Computed properties of Ti4NbMo5 (P4/mmm)

Ti4NbMo5 was derived from Ta4NbMo5 (P4/mmm) by replacing Ta by Ti.

VASP relaxed the cell in r2SCAN, with PBE PAW potentials (Ti_sv, Nb_sv, Mo_sv), a 450 eV cutoff, Gaussian smearing of 0.1 eV. A copy was also relaxed with PBEsol (GPAW) and the machine-learned potential PET-OMat-S.

Computing times, on virtual CPUs of a shared Intel Xeon server
Method | k-points | One run
r2SCAN (VASP) | 11×11×2 | not given
PBEsol (GPAW) | 11×11×2 | 2 min on 6 CPUs
r2SCAN-L (VASP) | 11×11×2 | not given
TPSS (VASP) | 11×11×2 | not given
PET-OMat-S | n/a | under 1 s on 1 CPU
One run is the wall time to compute the 10-atom cell from scratch, at fixed geometry with those k-points, plus any analysis of its bands, orbitals and charges, which differs between methods.

The density of states is a broadened average over interpolated bands, and can be 20% or more from the value at the Fermi level itself.

The crystal is tetragonal (P4/mmm). Its primitive cell in POSCAR format:
Ti4NbMo5
1.0
3.1766 0 0
0 0 -3.1766
0 15.779 0
Nb Mo Ti
1 5 4
Direct
0 0 0
0.5 0.5 0.5
0.5 0.5 0.1015
0.5 0.5 0.8985
0.5 0.5 0.3034
0.5 0.5 0.6966
0 0 0.2027
0 0 0.7973
0 0 0.4007
0 0 0.5993

Formation energy (eV/atom): r2SCAN gives −0.035, PBEsol gives −0.062, PET-OMat-S gives −0.042
Volume per atom (Å³): r2SCAN gives 15.92, PBEsol gives 15.48, PET-OMat-S gives 16.03
Bulk modulus (GPa): PET-OMat-S gives 173
Density of states at E_F (states/eV per atom): r2SCAN gives 1.47, PBEsol gives 1.44

It has no band gap in r2SCAN, and the states at the Fermi level are mainly Mo d and Ti d.

At 0 K, PET-OMat-S finds no imaginary vibration in a supercell of 40 atoms.